Crystal record: Ir8In (I4/mmm)

The starting structure is a calculated one from the Alexandria database (agm002341559).

How was it computed?
Structure relaxed by r2SCAN in our DFT code. Also run on that structure: the hybrid HSE06 (our DFT code). Relaxed separately: PBEsol (our DFT code) and the machine-learned potential MACE-MPA-0.

Computing times, on virtual CPUs of a shared AMD EPYC server
Method | k-points | One run
r2SCAN (our DFT code) | 9×9×9 | 97 s on 1 CPU
r2SCAN (VASP) | 9×9×9 | not given
PBEsol (our DFT code) | 9×9×9 | 44 s on 1 CPU
r2SCAN+SOC (our DFT code) | 9×9×9 | 3.7 min on 2 CPUs
OFR2 (VASP) | 9×9×9 | not given
TASK (VASP) | 9×9×9 | not given
HSE06 (our DFT code) | 9×9×9 | 3.6 min on 16 CPUs
MACE-MPA-0 | n/a | under 1 s on 1 CPU
One run is the wall time to compute the 9-atom cell from scratch, at fixed geometry with those k-points, plus any analysis of its bands, orbitals and charges, which differs between methods.

HSE06 tends to make a metal's bands too wide and its moments too large, so a GGA is often nearer to measurement. The density of states is a broadened average over interpolated bands, and can be 20% or more from the value at the Fermi level itself.

Where are the atoms?
data_Ir8In
_symmetry_space_group_name_H-M 'I4/mmm'
_symmetry_Int_Tables_number 139
_cell_length_a 8.271
_cell_length_b 8.271
_cell_length_c 3.898
_cell_angle_alpha 90
_cell_angle_beta 90
_cell_angle_gamma 90
loop_
_atom_site_label
_atom_site_fract_x
_atom_site_fract_y
_atom_site_fract_z
In1 0 0 0
Ir1 0.3253 0.3253 0
Ir2 0 0.3355 0

What does the calculation predict?
Property | r2SCAN | HSE06 | PBEsol | MACE-MPA-0
Formation energy (eV/atom) | 0.081 | n/a | 0.102 | 0.064
Volume per atom (Å³) | 14.81 | n/a | 14.63 | 14.90
Bulk modulus (GPa) | n/a | n/a | 323 | 331
Density of states at E_F (states/eV per atom) | 1.11 | 0.84 | 1.16 | n/a
Shear modulus (GPa) | n/a | n/a | 159 | 146
Debye temperature from elasticity (K) | n/a | n/a | 375 | 362
Highest phonon at Γ (cm⁻¹) | n/a | n/a | 206 | 180

It has no band gap in r2SCAN, and the states at the Fermi level are mainly Ir d. It has none in HSE06 either.

What is known of its stability?
At 0 K, PBEsol finds no imaginary vibration at the zone centre. In r2SCAN it is unstable against its elements.